Relaxed structures: W5Mo

Films of W5Mo with (100) faces were cut to different thicknesses. Each has the bulk's composition, and bare surfaces. The in-plane lattice was held at the bulk's, and all atoms relaxed.

The (100) surface of W5Mo (C2/m), 4.7 Å film, relaxed in r2SCAN (VASP):
6
Lattice="3.1715 0 0 0 6.344 0 0 0 16.1536" pbc="T T F"
W 0 0.13 6.628
W 0 3.044 6.628
W 1.586 1.587 8.077
Mo 1.586 4.759 8.077
W 0 0.13 9.525
W 0 3.044 9.525

The (100) surface of W5Mo (C2/m), 4.7 Å film, relaxed in PBEsol (VASP):
6
Lattice="3.1525 0 0 0 6.306 0 0 0 16.1536" pbc="T T F"
W 0 0.009 6.634
W 0 3.146 6.634
W 1.576 1.577 8.077
Mo 1.576 4.73 8.077
W 0 0.009 9.52
W 0 3.146 9.52

The (100) surface of W5Mo (C2/m), 9.5 Å film, relaxed in r2SCAN (VASP):
12
Lattice="3.1715 0 0 0 6.344 0 0 0 20.8804" pbc="T T F"
W 0 3.273 6.646
W 0 6.255 6.646
W 1.586 1.586 8
Mo 1.586 4.762 8.066
W 0 0.007 9.679
W 0 3.17 9.669
W 1.586 1.582 11.202
W 1.586 4.763 11.211
Mo 0 3.171 12.814
W 0 0.003 12.88
W 1.586 1.678 14.234
W 1.586 4.66 14.235

The (100) surface of W5Mo (C2/m), 9.5 Å film, relaxed in PBEsol (VASP):
12
Lattice="3.1525 0 0 0 6.306 0 0 0 20.8804" pbc="T T F"
W 0 3.173 6.666
W 0 6.289 6.667
W 1.576 1.578 8.045
Mo 1.576 4.732 8.052
W 0 0 9.67
W 0 3.156 9.668
W 1.576 1.579 11.211
W 1.576 4.73 11.213
W 0 0.002 12.835
Mo 0 3.154 12.829
W 1.576 1.597 14.214
W 1.576 4.713 14.214

The (100) surface of W5Mo (C2/m), 14.2 Å film, relaxed in r2SCAN (VASP):
18
Lattice="3.1715 0 0 0 6.344 0 0 0 25.6073" pbc="T T F"
W 0 0.168 6.611
W 0 3.001 6.608
Mo 1.586 4.759 7.97
W 1.586 1.587 8.096
W 0 3.19 9.646
W 0 6.328 9.652
W 1.586 1.59 11.232
W 1.586 4.758 11.213
W 0 0.002 12.804
Mo 0 3.174 12.804
W 1.586 1.59 14.394
W 1.586 4.758 14.376
W 0 0.02 15.956
W 0 3.158 15.961
W 1.586 4.761 17.511
Mo 1.586 1.589 17.637
W 0 3.347 18.999
W 0 6.179 18.996

The (100) surface of W5Mo (C2/m), 14.2 Å film, relaxed in PBEsol (VASP):
18
Lattice="3.1525 0 0 0 6.306 0 0 0 25.6073" pbc="T T F"
W 0 0.012 6.669
W 0 3.143 6.666
Mo 1.576 4.731 8.045
W 1.576 1.579 8.061
W 0 3.159 9.661
W 0 6.303 9.665
W 1.576 1.581 11.233
W 1.576 4.728 11.234
W 0 0.002 12.804
Mo 0 3.155 12.804
W 1.576 1.581 14.373
W 1.576 4.729 14.374
W 0 0.007 15.942
W 0 3.15 15.946
W 1.576 4.731 17.547
Mo 1.576 1.579 17.562
W 0 3.167 18.941
W 0 6.298 18.939

The (100) surface of W5Mo (C2/m), 18.9 Å film, relaxed in r2SCAN (VASP):
24
Lattice="3.1715 0 0 0 6.344 0 0 0 30.3341" pbc="T T F"
W 0 0.196 6.579
W 0 2.99 6.583
Mo 1.586 4.761 7.947
W 1.586 1.589 8.082
W 0 3.195 9.622
W 0 6.328 9.626
W 1.586 1.592 11.21
W 1.586 4.76 11.198
W 0 0.004 12.787
Mo 0 3.174 12.788
W 1.586 1.591 14.376
W 1.586 4.759 14.376
W 0 0.004 15.959
W 0 3.172 15.958
Mo 1.586 1.588 17.546
W 1.586 4.759 17.547
W 0 0.003 19.136
W 0 3.171 19.125
W 1.586 1.568 20.712
W 1.586 4.778 20.708
W 0 3.173 22.252
Mo 0 0.001 22.387
W 1.586 1.773 23.752
W 1.586 4.567 23.756

The (100) surface of W5Mo (C2/m), 18.9 Å film, relaxed in PBEsol (VASP):
24
Lattice="3.1525 0 0 0 6.306 0 0 0 30.3341" pbc="T T F"
W 0 0.01 6.671
W 0 3.147 6.669
Mo 1.576 4.731 8.045
W 1.576 1.579 8.059
W 0 3.16 9.66
W 0 6.304 9.663
W 1.576 1.581 11.227
W 1.576 4.729 11.229
W 0 0.003 12.802
Mo 0 3.155 12.802
W 1.576 1.581 14.378
W 1.576 4.729 14.381
W 0 0.005 15.953
W 0 3.153 15.956
Mo 1.576 1.58 17.532
W 1.576 4.732 17.532
W 0 0.005 19.105
W 0 3.153 19.107
W 1.576 1.575 20.674
W 1.576 4.737 20.671
Mo 0 0.003 22.289
W 0 3.155 22.275
W 1.576 1.588 23.665
W 1.576 4.724 23.664
